Relaxed structures: MgCdZn4O6

In MgCdZn4O6, every Cd atom was replaced by Cu, Ge or Sn. Each began in the structure of MgCdZn4O6, and the atoms and the lattice relaxed within its symmetry.

MgCdZn4O6 (P3m1), relaxed in PBE (VASP):
{"group": "P3m1", "cell": {"a": 3.335, "c": 16.279}, "sites": [["Cd", "1b", "1/3", "2/3", 0.0033], ["Mg", "1b", "1/3", "2/3", 0.6592], ["O", "1b", "1/3", "2/3", 0.1416], ["O", "1b", "1/3", "2/3", 0.4637], ["O", "1b", "1/3", "2/3", 0.7815], ["O", "1c", "2/3", "1/3", 0.3027], ["O", "1c", "2/3", "1/3", 0.6244], ["O", "1c", "2/3", "1/3", 0.9422], ["Zn", "1b", "1/3", "2/3", 0.3404], ["Zn", "1c", "2/3", "1/3", 0.1794], ["Zn", "1c", "2/3", "1/3", 0.5017], ["Zn", "1c", "2/3", "1/3", 0.8205]]}

MgCuZn4O6 (P3m1), spin-polarized, relaxed in PBE (VASP):
{"group": "P3m1", "cell": {"a": 3.279, "c": 15.807}, "sites": [["Cu", "1b", "1/3", "2/3", 0.9978], ["Mg", "1b", "1/3", "2/3", 0.665], ["O", "1b", "1/3", "2/3", 0.1269], ["O", "1b", "1/3", "2/3", 0.4613], ["O", "1b", "1/3", "2/3", 0.7918], ["O", "1c", "2/3", "1/3", 0.2937], ["O", "1c", "2/3", "1/3", 0.6289], ["O", "1c", "2/3", "1/3", 0.9613], ["Zn", "1b", "1/3", "2/3", 0.3334], ["Zn", "1c", "2/3", "1/3", 0.1655], ["Zn", "1c", "2/3", "1/3", 0.5015], ["Zn", "1c", "2/3", "1/3", 0.8335]]}

MgSnZn4O6 (P3m1), unstable to distortion according to a learned potential, relaxed in PBE (VASP):
{"group": "P3m1", "cell": {"a": 3.324, "c": 16.716}, "sites": [["Mg", "1b", "1/3", "2/3", 0.6528], ["O", "1b", "1/3", "2/3", 0.1558], ["O", "1b", "1/3", "2/3", 0.467], ["O", "1b", "1/3", "2/3", 0.7738], ["O", "1c", "2/3", "1/3", 0.3111], ["O", "1c", "2/3", "1/3", 0.6225], ["O", "1c", "2/3", "1/3", 0.9306], ["Sn", "1b", "1/3", "2/3", 0.0041], ["Zn", "1b", "1/3", "2/3", 0.3445], ["Zn", "1c", "2/3", "1/3", 0.1891], ["Zn", "1c", "2/3", "1/3", 0.5008], ["Zn", "1c", "2/3", "1/3", 0.8085]]}

MgCuZn4O6 (P3m1), held on the lattice of MgCdZn4O6, spin-polarized, relaxed in PBE (VASP):
{"group": "P3m1", "cell": {"a": 3.335, "c": 16.279}, "sites": [["Cu", "1b", "1/3", "2/3", 0.9984], ["Mg", "1b", "1/3", "2/3", 0.6651], ["O", "1b", "1/3", "2/3", 0.1271], ["O", "1b", "1/3", "2/3", 0.461], ["O", "1b", "1/3", "2/3", 0.7915], ["O", "1c", "2/3", "1/3", 0.2937], ["O", "1c", "2/3", "1/3", 0.6281], ["O", "1c", "2/3", "1/3", 0.9605], ["Zn", "1b", "1/3", "2/3", 0.3338], ["Zn", "1c", "2/3", "1/3", 0.1662], ["Zn", "1c", "2/3", "1/3", 0.5016], ["Zn", "1c", "2/3", "1/3", 0.8336]]}
